Relaxed structures: Pt6Ga8Ge

In Pt6Ga8Ge, one Pt atom in 12 was replaced by Fe or Ni. All runs used one cell of 30 atoms, in which the atoms and the lattice relaxed.

Pt6Ga8Ge (R-3), relaxed in PBEsol:
{"group": "R-3", "cell": {"a": 7.341, "c": 15.798}, "sites": [["Ga", "6c", 0, 0, 0.3339], ["Ga", "18f", 0.0021, 0.3388, 0.881], ["Ge", "3a", 0, 0, 0], ["Pt", "18f", 0, 0.6678, 0.9448]]}

Pt6Ga8Ge (R-3), relaxed in HSE06:
{"group": "R-3", "cell": {"a": 7.38, "c": 15.763}, "sites": [["Ga", "6c", 0, 0, 0.3343], ["Ga", "18f", 0.003, 0.3408, 0.8808], ["Ge", "3a", 0, 0, 0], ["Pt", "18f", 0, 0.6687, 0.9455]]}

Pt6Ga8Ge (R-3), relaxed in HISS:
{"group": "R-3", "cell": {"a": 7.341, "c": 15.677}, "sites": [["Ga", "6c", 0, 0, 0.3342], ["Ga", "18f", 0.0032, 0.3414, 0.8806], ["Ge", "3a", 0, 0, 0], ["Pt", "18f", 0.0001, 0.331, 0.0542]]}

Fe substituting for Pt in Pt6Ga8Ge (R-3), 1 in 12, relaxed in r2SCAN:
30
Lattice="-7.2989 -0.0109 0.0051 3.6589 6.3044 -0.0011 3.6598 2.1028 -10.5775" pbc="T T T"
Pt 1.185 2.017 -9.697
Pt -2.33 4.188 -9.697
Pt 1.173 6.412 -9.711
Ga 2.411 4.229 -8.781
Ga -1.171 2.116 -8.667
Ga -1.208 6.262 -8.669
Ga 1.239 2.067 -7.195
Ga -2.454 4.181 -7.195
Ga 1.23 6.356 -7.201
Pt 2.424 4.209 -6.263
Pt -1.207 2.105 -6.146
Pt -1.199 6.286 -6.149
Ga -3.649 2.104 -5.266
Ge 0.019 4.202 -5.268
Ga 3.661 6.291 -5.284
Pt 1.212 2.126 -4.387
Pt -2.412 4.178 -4.368
Pt 1.241 6.293 -4.381
Ga 2.488 4.212 -3.383
Ga -1.236 6.323 -3.38
Ga -1.207 2.033 -3.206
Ga 1.098 2.166 -1.857
Ga 1.232 6.396 -1.853
Ga -2.312 4.028 -1.847
Pt 2.45 4.213 -0.909
Pt -1.222 6.296 -0.913
Fe -1.191 2.055 -0.69
Ge -0.046 0.081 -0.182
Ga -3.559 2.093 -0.106
Ga -0.036 4.124 -0.089

Fe substituting for Pt in Pt6Ga8Ge (R-3), 1 in 12, relaxed in PBEsol:
30
Lattice="-7.2972 -0.0109 0.0048 3.658 6.3056 -0.0005 3.6586 2.1023 -10.5018" pbc="T T T"
Pt 1.178 6.403 -9.657
Pt 1.187 2.025 -9.645
Pt -2.335 4.187 -9.646
Ga 2.412 4.227 -8.709
Ga -1.173 2.115 -8.602
Ga -1.207 6.264 -8.61
Ga 1.239 2.072 -7.143
Ga -2.453 4.181 -7.142
Ga 1.231 6.352 -7.148
Pt 2.426 4.208 -6.191
Pt -1.209 2.104 -6.078
Pt -1.2 6.289 -6.093
Ga -3.648 2.103 -5.224
Ge 0.016 4.202 -5.23
Ga 3.66 6.295 -5.249
Pt 1.216 2.121 -4.374
Pt -2.416 4.185 -4.359
Pt 1.236 6.291 -4.37
Ga 2.485 4.214 -3.36
Ga -1.237 6.321 -3.352
Ga -1.206 2.034 -3.194
Ga 1.102 2.163 -1.849
Ga -2.311 4.033 -1.841
Ga 1.232 6.394 -1.846
Pt 2.446 4.213 -0.884
Pt -1.217 6.298 -0.884
Fe -1.191 2.059 -0.682
Ge -0.046 0.08 -0.168
Ga -3.558 2.095 -0.102
Ga -0.035 4.126 -0.08

Fe substituting for Pt in Pt6Ga8Ge (R-3), 1 in 12, relaxed in HSE06:
30
Lattice="-7.3268 -0.0148 0.0056 3.6762 6.327 -0.0006 3.6757 2.1102 -10.492" pbc="T T T"
Pt 1.175 6.443 -9.669
Pt 1.191 2.019 -9.645
Pt -2.332 4.197 -9.645
Ga 2.418 4.238 -8.705
Ga -1.169 2.124 -8.596
Ga -1.205 6.273 -8.595
Ga 1.242 6.382 -7.15
Ga 1.251 2.067 -7.139
Ga -2.466 4.189 -7.138
Pt 2.432 4.222 -6.184
Pt -1.207 2.113 -6.072
Pt -1.194 6.3 -6.07
Ga -3.659 2.105 -5.219
Ge 0.019 4.214 -5.226
Ga 3.681 6.314 -5.25
Pt 1.216 2.14 -4.375
Pt -2.416 4.188 -4.354
Pt 1.252 6.304 -4.369
Ga 2.508 4.23 -3.348
Ga -1.246 6.35 -3.344
Ga -1.211 2.027 -3.182
Ga 1.102 2.192 -1.844
Ga -2.311 4.041 -1.835
Ga 1.227 6.41 -1.841
Pt 2.458 4.234 -0.871
Pt -1.226 6.322 -0.876
Fe -1.19 2.056 -0.659
Ge -0.052 0.091 -0.192
Ga -3.56 2.099 -0.106
Ga -0.041 4.129 -0.067

Fe substituting for Pt in Pt6Ga8Ge (R-3), 1 in 12, relaxed in HISS:
30
Lattice="-7.2906 -0.0188 0.0023 3.6615 6.2958 -0.0021 3.654 2.1065 -10.4246" pbc="T T T"
Pt 1.185 2.011 -9.584
Pt -2.324 4.177 -9.588
Pt 1.168 6.416 -9.623
Ga 2.405 4.218 -8.652
Ga -1.167 2.116 -8.544
Ga -1.197 6.243 -8.541
Ga 1.243 2.054 -7.094
Ga -2.457 4.168 -7.096
Ga 1.24 6.355 -7.114
Pt 2.414 4.205 -6.14
Pt -1.199 2.105 -6.034
Pt -1.183 6.263 -6.025
Ga -3.642 2.094 -5.192
Ge 0.019 4.195 -5.197
Ga 3.666 6.285 -5.215
Pt 1.203 2.138 -4.348
Pt -2.401 4.164 -4.332
Pt 1.249 6.276 -4.344
Ga 2.499 4.211 -3.327
Ga -1.237 6.324 -3.324
Ga -1.21 2.019 -3.158
Ga 1.089 2.19 -1.83
Ga -2.297 4.02 -1.825
Ga 1.223 6.384 -1.829
Pt 2.448 4.214 -0.865
Pt -1.217 6.289 -0.872
Fe -1.182 2.041 -0.652
Ge -0.053 0.093 -0.213
Ga -3.539 2.083 -0.105
Ga -0.039 4.104 -0.065

Ni substituting for Pt in Pt6Ga8Ge (R-3), 1 in 12, relaxed in r2SCAN:
30
Lattice="-7.331 -0.0006 0.0003 3.666 6.3431 0.0012 3.666 2.1124 -10.5041" pbc="T T T"
Pt 1.232 2.119 -9.653
Pt -2.456 4.222 -9.652
Pt 1.215 6.354 -9.659
Ga 2.413 4.253 -8.666
Ga -1.191 2.133 -8.641
Ga -1.226 6.308 -8.638
Ga 1.246 2.088 -7.137
Ga -2.479 4.209 -7.136
Ga 1.23 6.385 -7.139
Pt -1.214 2.122 -6.134
Pt 2.432 4.229 -6.146
Pt -1.216 6.331 -6.126
Ga 3.667 6.339 -5.253
Ga -3.667 2.116 -5.237
Ge 0.004 4.23 -5.245
Pt 1.199 2.127 -4.354
Pt 1.23 6.351 -4.355
Pt -2.422 4.211 -4.348
Ga 2.487 4.243 -3.379
Ga -1.253 6.368 -3.376
Ga -1.222 2.068 -3.239
Ga 1.156 2.16 -1.848
Ga -2.365 4.123 -1.841
Ga 1.211 6.381 -1.849
Pt 2.448 4.235 -0.89
Pt -1.232 6.343 -0.889
Ni -1.204 2.085 -0.766
Ge -0.027 0.045 -0.092
Ga -3.623 2.114 -0.061
Ga -0.021 4.195 -0.039

Ni substituting for Pt in Pt6Ga8Ge (R-3), 1 in 12, relaxed in PBEsol:
30
Lattice="-7.3256 -0.0005 0.0002 3.6632 6.3384 0.0012 3.6632 2.1108 -10.4502" pbc="T T T"
Pt 1.228 2.117 -9.617
Pt -2.451 4.219 -9.616
Pt 1.214 6.348 -9.621
Ga -1.194 2.129 -8.592
Ga 2.414 4.247 -8.622
Ga -1.224 6.308 -8.592
Ga 1.243 2.09 -7.1
Ga -2.474 4.208 -7.098
Ga 1.228 6.376 -7.101
Pt -1.216 2.119 -6.081
Pt 2.432 4.225 -6.1
Pt -1.216 6.33 -6.081
Ga -3.665 2.114 -5.209
Ge 0.003 4.227 -5.217
Ga 3.664 6.334 -5.228
Pt 1.203 2.122 -4.349
Pt -2.425 4.212 -4.344
Pt 1.227 6.345 -4.349
Ga 2.481 4.239 -3.36
Ga -1.251 6.359 -3.357
Ga -1.221 2.07 -3.231
Ga 1.158 2.154 -1.842
Ga -2.369 4.128 -1.836
Ga 1.213 6.374 -1.843
Pt 2.444 4.229 -0.869
Pt -1.227 6.338 -0.868
Ni -1.205 2.088 -0.757
Ge -0.027 0.044 -0.082
Ga -3.618 2.113 -0.059
Ga -0.022 4.19 -0.035

Ni substituting for Pt in Pt6Ga8Ge (R-3), 1 in 12, relaxed in HSE06:
30
Lattice="-7.3565 -0.003 -0.0003 3.6808 6.3665 0.0011 3.6788 2.1216 -10.4478" pbc="T T T"
Pt 1.239 2.129 -9.626
Pt -2.465 4.234 -9.626
Pt 1.219 6.379 -9.632
Ga -1.191 2.143 -8.588
Ga 2.418 4.271 -8.619
Ga -1.227 6.325 -8.586
Ga 1.257 2.096 -7.103
Ga -2.493 4.221 -7.102
Ga 1.237 6.411 -7.105
Pt -1.218 2.132 -6.076
Pt 2.438 4.244 -6.089
Pt -1.217 6.351 -6.069
Ga -3.678 2.121 -5.204
Ge 0.003 4.244 -5.219
Ga 3.681 6.365 -5.23
Pt 1.206 2.138 -4.357
Pt -2.43 4.23 -4.353
Pt 1.233 6.367 -4.358
Ga 2.501 4.261 -3.355
Ga -1.262 6.392 -3.353
Ga -1.226 2.069 -3.235
Ga 1.172 2.173 -1.846
Ga -2.373 4.146 -1.841
Ga 1.206 6.387 -1.849
Pt 2.458 4.254 -0.858
Pt -1.236 6.366 -0.858
Ni -1.203 2.087 -0.755
Ge -0.029 0.047 -0.072
Ga -3.631 2.121 -0.053
Ga -0.021 4.208 -0.019

Ni substituting for Pt in Pt6Ga8Ge (R-3), 1 in 12, relaxed in HISS:
30
Lattice="-7.3214 -0.0029 -0.0005 3.6632 6.3372 0.0003 3.6607 2.1133 -10.3682" pbc="T T T"
Pt 1.235 2.123 -9.562
Pt -2.458 4.216 -9.562
Pt 1.214 6.347 -9.569
Ga 2.405 4.253 -8.554
Ga -1.182 2.135 -8.523
Ga -1.222 6.293 -8.519
Ga 1.252 2.085 -7.053
Ga -2.484 4.201 -7.052
Ga 1.233 6.385 -7.056
Pt -1.211 2.125 -6.028
Pt 2.425 4.225 -6.037
Pt -1.21 6.321 -6.018
Ga -3.661 2.113 -5.166
Ge 0.004 4.226 -5.181
Ga 3.663 6.336 -5.189
Pt 1.198 2.13 -4.326
Pt -2.417 4.21 -4.323
Pt 1.227 6.34 -4.328
Ga 2.492 4.243 -3.328
Ga -1.259 6.367 -3.325
Ga -1.222 2.058 -3.206
Ga 1.162 2.166 -1.833
Ga -2.359 4.122 -1.829
Ga 1.2 6.361 -1.836
Pt 2.446 4.235 -0.846
Pt -1.232 6.338 -0.847
Ni -1.199 2.079 -0.743
Ge -0.027 0.045 -0.067
Ga -3.614 2.111 -0.051
Ga -0.022 4.189 -0.019
